Relaxed structures: Si3N4

Films of Si3N4 with (0001) faces were cut to different thicknesses. Each has the bulk's composition, and bare surfaces. The in-plane lattice was held at the bulk's, and all atoms relaxed.

The (0001) surface of Si3N4 (P63/m), 4.4 Å film, relaxed in PBE (VASP):
21
Lattice="7.6607 0 0 -3.8304 6.6344 0 0 0 15.9253" pbc="T T F"
N 3.83 2.211 6.159
N -0.847 2.183 6.469
N 2.363 4.809 6.469
N -1.516 6.277 6.469
Si 2.417 1.246 6.651
Si 5.373 1.471 6.651
Si 3.7 3.918 6.651
N 5.048 0.367 7.963
N 1.625 2.079 7.963
Si -0.099 2.672 7.963
N 4.819 4.188 7.963
N 0 4.423 7.963
Si 1.566 5.213 7.963
Si -1.467 5.384 7.963
Si 2.417 1.246 9.275
Si 5.373 1.471 9.275
Si 3.7 3.918 9.275
N -0.847 2.183 9.457
N 2.363 4.809 9.457
N -1.516 6.277 9.457
N 3.83 2.211 9.767

The (0001) surface of Si3N4 (P63/m), 5.9 Å film, relaxed in PBE (VASP):
28
Lattice="7.6607 0 0 -3.8304 6.6344 0 0 0 17.388" pbc="T T F"
N 3.83 2.211 6.269
N -0.966 2.23 6.429
N 2.382 4.683 6.429
N -1.416 6.356 6.429
Si 2.412 1.304 6.754
Si 5.325 1.436 6.754
Si 3.754 3.893 6.754
Si -0.14 2.682 7.828
Si 1.578 5.172 7.828
Si -1.438 5.415 7.828
N 0 4.423 7.932
N 5.213 0.281 7.999
N 1.467 1.979 7.999
N 4.811 4.374 7.999
N -0.98 2.26 9.389
N 2.363 4.655 9.389
N -1.383 6.353 9.389
N 3.83 2.211 9.456
Si 5.268 1.219 9.56
Si 2.252 1.462 9.56
Si 3.971 3.953 9.56
Si 0.076 2.741 10.634
Si -1.495 5.198 10.634
Si 1.419 5.33 10.634
N 5.247 0.279 10.959
N 1.448 1.951 10.959
N 4.796 4.404 10.959
N 0 4.423 11.119

The (0001) surface of Si3N4 (P63/m), 7.3 Å film, relaxed in PBE (VASP):
35
Lattice="7.6607 0 0 -3.8304 6.6344 0 0 0 18.8506" pbc="T T F"
N 3.83 2.211 6.218
N -0.968 2.221 6.461
N 2.391 4.686 6.461
N -1.423 6.362 6.461
Si 2.395 1.321 6.703
Si 5.319 1.413 6.703
Si 3.777 3.899 6.703
Si -0.17 2.693 7.887
N 0 4.423 7.923
Si 1.583 5.141 7.887
Si -1.413 5.435 7.887
N 5.162 0.259 7.957
N 1.474 2.035 7.957
N 4.856 4.341 7.957
Si 5.285 1.208 9.425
Si 2.234 1.454 9.425
N -0.917 2.156 9.425
N 3.83 2.211 9.425
Si 3.972 3.973 9.425
N 2.422 4.762 9.425
N -1.504 6.351 9.425
N 5.162 0.259 10.894
N 1.474 2.035 10.894
N 4.856 4.341 10.894
N 0 4.423 10.928
Si -0.17 2.693 10.964
Si 1.583 5.141 10.964
Si -1.413 5.435 10.964
Si 2.395 1.321 12.148
Si 5.319 1.413 12.148
Si 3.777 3.899 12.148
N -0.968 2.221 12.39
N 2.391 4.686 12.39
N -1.423 6.362 12.39
N 3.83 2.211 12.632
